Computed properties of CeY3Ag8In4 (Pm-3m)

This crystal was modelled from CeAg2In (Fm-3m) by replacing 75% of the Ce by Y in an ordered pattern.

How was it computed?
Structure relaxed by PBEsol in the program GPAW. Relaxed separately: the machine-learned potential PET-OMat-S.

Computing times, on virtual CPUs of a shared Intel Xeon server
Method | k-points | One run
PBEsol (GPAW) | 5×5×5 | 5 min on 8 CPUs
PET-OMat-S | n/a | under 1 s on 1 CPU
One run is the wall time to compute the 16-atom cell from scratch, at fixed geometry with those k-points, plus any analysis of its bands, orbitals and charges, which differs between methods.

The density of states is a broadened average over interpolated bands, and can be 20% or more from the value at the Fermi level itself. The spins were started parallel, and another order may lie lower.

What does the calculation predict?
Property | Method and value
Formation energy (eV/atom) | PBEsol gives −0.381, PET-OMat-S gives −0.355
Spin moment per atom (μB) | PBEsol gives 0.04
Volume per atom (Å³) | PBEsol gives 20.59, PET-OMat-S gives 21.75
Bulk modulus (GPa) | PET-OMat-S gives 70
Density of states within 0.4 eV of E_F (states/eV per atom) | PBEsol gives 0.94

It has no band gap in PBEsol, and the states at the Fermi level are mainly Ce f.

What is known of its stability?
At 0 K, PET-OMat-S finds a vibration that is very soft or unstable. Its PBEsol energy of mixing from CeAg2In and YAg2In in the Fm-3m structure is +6 meV/atom.

Where are the atoms?
The crystal is cubic (Pm-3m). Its primitive cell in POSCAR format:
CeY3Ag8In4
1.0
0 0 6.906
6.906 0 0
0 6.906 0
Ag In Y Ce
8 4 3 1
Direct
0.2466 0.2466 0.2534
0.2466 0.7534 0.7466
0.7534 0.2466 0.7466
0.7534 0.7534 0.2534
0.7534 0.7534 0.7466
0.7534 0.2466 0.2534
0.2466 0.7534 0.2534
0.2466 0.2466 0.7466
0.5 0.5 0.5
0.5 0 0
0 0.5 0
0 0 0.5
0 0 0
0 0.5 0.5
0.5 0 0.5
0.5 0.5 0